Relaxed structures: Li2O

The amount of Sn in Li2O was varied, by putting it in place of one Li atom in cells of 48, 24 and 12 atoms. In each cell the atoms and the lattice relaxed.

Sn substituting for Li in Li2O (Fm-3m), 3.12% Sn, spin-polarized, relaxed in r2SCAN:
{"group": "I-43m", "cell": {"a": 9.38}, "sites": [["Li", "6b", 0, 0, 0.5], ["Li", "8c", 0.2383, 0.2383, 0.2383], ["Li", "12d", 0, 0.25, 0.5], ["Li", "12e", 0, 0, 0.2713], ["Li", "24g", 0.0082, 0.2535, 0.7465], ["O", "8c", 0.1447, 0.1447, 0.8553], ["O", "24g", 0.1219, 0.1219, 0.3772], ["Sn", "2a", 0, 0, 0]]}

Sn substituting for Li in Li2O (Fm-3m), 3.12% Sn, spin-polarized, relaxed in PBEsol:
{"group": "I-43m", "cell": {"a": 9.386}, "sites": [["Li", "6b", 0, 0, 0.5], ["Li", "8c", 0.2387, 0.2387, 0.2387], ["Li", "12d", 0, 0.25, 0.5], ["Li", "12e", 0, 0, 0.2713], ["Li", "24g", 0.0076, 0.2534, 0.7466], ["O", "8c", 0.1437, 0.1437, 0.8563], ["O", "24g", 0.1221, 0.1221, 0.3772], ["Sn", "2a", 0, 0, 0]]}

Sn substituting for Li in Li2O (Fm-3m), 6.25% Sn, spin-polarized, relaxed in r2SCAN:
{"group": "R3", "cell": {"a": 6.838, "c": 16.735}, "sites": [["Li", "3a", 0, 0, 0.1436], ["Li", "3a", 0, 0, 0.6381], ["Li", "3a", 0, 0, 0.8199], ["Li", "9b", 0.0414, 0.5601, 0.1257], ["Li", "9b", 0.0476, 0.8028, 0.9417], ["Li", "9b", 0.1277, 0.3522, 0.2222], ["Li", "9b", 0.1403, 0.3422, 0.7184], ["O", "3a", 0, 0, 0.0082], ["O", "3a", 0, 0, 0.5229], ["O", "9b", 0.0168, 0.4979, 0.5006], ["O", "9b", 0.1512, 0.7763, 0.3414], ["Sn", "3a", 0, 0, 0.3311]]}

Sn substituting for Li in Li2O (Fm-3m), 6.25% Sn, spin-polarized, relaxed in PBEsol:
{"group": "R3", "cell": {"a": 6.846, "c": 16.703}, "sites": [["Li", "3a", 0, 0, 0.1439], ["Li", "3a", 0, 0, 0.6382], ["Li", "3a", 0, 0, 0.8198], ["Li", "9b", 0.043, 0.5653, 0.1253], ["Li", "9b", 0.0462, 0.8019, 0.9418], ["Li", "9b", 0.1262, 0.3523, 0.2222], ["Li", "9b", 0.1382, 0.3434, 0.7186], ["O", "3a", 0, 0, 0.0085], ["O", "3a", 0, 0, 0.5221], ["O", "9b", 0.0155, 0.4992, 0.5009], ["O", "9b", 0.1505, 0.7754, 0.3412], ["Sn", "3a", 0, 0, 0.3313]]}
